Computed properties of ScTiSO6 (P312)

This crystal was built from LaTiSO6 (P312; itself made from LaTiTeO6 by substitution) by replacing La by Sc.

Method
We optimised the atoms and lattice with plane-wave PBE in VASP, keeping the symmetry. For comparison we relaxed it with the machine-learned potential MACE-MPA-0.

Computing times, on virtual CPUs of a shared server
Method | k-points | One run
PBE (VASP) | 8×8×7 | 83 s on 2 CPUs
MACE-MPA-0 | n/a | under 1 s on 1 CPU
One run is the wall time to compute the 9-atom cell from scratch, at fixed geometry with those k-points, plus any analysis of its bands, orbitals and charges, which differs between methods.

A machine-learned potential finds that this structure, once disturbed, distorts and gains at least 105 meV per atom. The density of states is a broadened average over interpolated bands, and can be 20% or more from the value at the Fermi level itself. The formation energy's elemental references include the S8 molecule.

Structure
data_ScTiSO6
_symmetry_space_group_name_H-M 'P312'
_symmetry_Int_Tables_number 149
_cell_length_a 4.91
_cell_length_b 4.91
_cell_length_c 4.524
_cell_angle_alpha 90
_cell_angle_beta 90
_cell_angle_gamma 120
loop_
_atom_site_label
_atom_site_fract_x
_atom_site_fract_y
_atom_site_fract_z
O1 0.3244 0.3641 0.2193
S1 0.3333 0.6667 0
Ti1 0 0 0
Sc1 0.6667 0.3333 0.5

Stability
At 0 K, MACE-MPA-0 finds it unstable, with imaginary vibration in a supercell of 72 atoms (down to 29i cm⁻¹).

Properties
Property | Method and value
Formation energy (eV/atom) | PBE gives −2.099, MACE-MPA-0 gives −2.277
Volume per atom (Å³) | PBE gives 10.49, MACE-MPA-0 gives 10.26
Bulk modulus (GPa) | MACE-MPA-0 gives 164
Density of states at E_F (states/eV per atom) | PBE gives 0.42

It has no band gap in PBE, and the states at the Fermi level are mainly O p and Ti d.